Relaxed structures: PdIn

In PdIn, every In atom was replaced by Mg, Ca or Cu. Each began in the structure of PdIn, and the atoms and the lattice relaxed within its symmetry.

PdMg (Pm-3m), held on the lattice of PdIn, relaxed in PBEsol (our DFT code):
{"group": "Pm-3m", "cell": {"a": 3.247}, "sites": [["Mg", "1a", 0, 0, 0], ["Pd", "1b", 0.5, 0.5, 0.5]]}

PdMg (Pm-3m), held on the lattice of PdIn, relaxed in PBE (VASP):
{"group": "Pm-3m", "cell": {"a": 3.304}, "sites": [["Mg", "1a", 0, 0, 0], ["Pd", "1b", 0.5, 0.5, 0.5]]}

PdMg (Pm-3m), held on the lattice of PdIn, relaxed in r2SCAN (our DFT code):
{"group": "Pm-3m", "cell": {"a": 3.267}, "sites": [["Mg", "1a", 0, 0, 0], ["Pd", "1b", 0.5, 0.5, 0.5]]}
